Relaxed structures: Ca4S3

In Ca4S3, every Ca atom was replaced by Cd or Pb. Each began in the structure of Ca4S3, and the atoms and the lattice relaxed within its symmetry.

Ca4S3 (R-3m), relaxed in PBEsol (our DFT code):
{"group": "R-3m", "cell": {"a": 3.957, "c": 38.944}, "sites": [["Ca", "6c", 0, 0, 0.1253], ["Ca", "6c", 0, 0, 0.3748], ["S", "3a", 0, 0, 0], ["S", "6c", 0, 0, 0.2492]]}

Ca4S3 (R-3m), relaxed in HSE06 (our DFT code):
{"group": "R-3m", "cell": {"a": 4.008, "c": 39.37}, "sites": [["Ca", "6c", 0, 0, 0.126], ["Ca", "6c", 0, 0, 0.3752], ["S", "3a", 0, 0, 0], ["S", "6c", 0, 0, 0.2494]]}

Ca4S3 (R-3m), relaxed in LDA (CP2K):
{"group": "R-3m", "cell": {"a": 3.931, "c": 38.685}, "sites": [["Ca", "6c", 0, 0, 0.1255], ["Ca", "6c", 0, 0, 0.3749], ["S", "3a", 0, 0, 0], ["S", "6c", 0, 0, 0.2493]]}

Cd4S3 (R-3m), unstable to distortion according to a learned potential, relaxed in r2SCAN (our DFT code):
{"group": "R-3m", "cell": {"a": 3.81, "c": 35.7}, "sites": [["Cd", "6c", 0, 0, 0.1349], ["Cd", "6c", 0, 0, 0.3777], ["S", "3a", 0, 0, 0], ["S", "6c", 0, 0, 0.2441]]}

Cd4S3 (R-3m), unstable to distortion according to a learned potential, relaxed in PBEsol (our DFT code):
{"group": "R-3m", "cell": {"a": 3.771, "c": 35.217}, "sites": [["Cd", "6c", 0, 0, 0.1352], ["Cd", "6c", 0, 0, 0.3778], ["S", "3a", 0, 0, 0], ["S", "6c", 0, 0, 0.2437]]}

Cd4S3 (R-3m), unstable to distortion according to a learned potential, relaxed in HSE06 (our DFT code):
{"group": "R-3m", "cell": {"a": 3.811, "c": 35.896}, "sites": [["Cd", "6c", 0, 0, 0.134], ["Cd", "6c", 0, 0, 0.3775], ["S", "3a", 0, 0, 0], ["S", "6c", 0, 0, 0.2445]]}

Pb4S3 (R-3m), relaxed in r2SCAN (our DFT code):
{"group": "R-3m", "cell": {"a": 4.013, "c": 41.254}, "sites": [["Pb", "6c", 0, 0, 0.1334], ["Pb", "6c", 0, 0, 0.3777], ["S", "3a", 0, 0, 0], ["S", "6c", 0, 0, 0.2427]]}

Pb4S3 (R-3m), relaxed in PBEsol (our DFT code):
{"group": "R-3m", "cell": {"a": 3.937, "c": 41.101}, "sites": [["Pb", "6c", 0, 0, 0.1337], ["Pb", "6c", 0, 0, 0.3778], ["S", "3a", 0, 0, 0], ["S", "6c", 0, 0, 0.2423]]}

Pb4S3 (R-3m), relaxed in HSE06 (our DFT code):
{"group": "R-3m", "cell": {"a": 4.01, "c": 41.13}, "sites": [["Pb", "6c", 0, 0, 0.1332], ["Pb", "6c", 0, 0, 0.3776], ["S", "3a", 0, 0, 0], ["S", "6c", 0, 0, 0.2427]]}

Pb4S3 (R-3m), relaxed in LDA (CP2K):
{"group": "R-3m", "cell": {"a": 3.89, "c": 40.252}, "sites": [["Pb", "6c", 0, 0, 0.1342], ["Pb", "6c", 0, 0, 0.3779], ["S", "3a", 0, 0, 0], ["S", "6c", 0, 0, 0.2421]]}
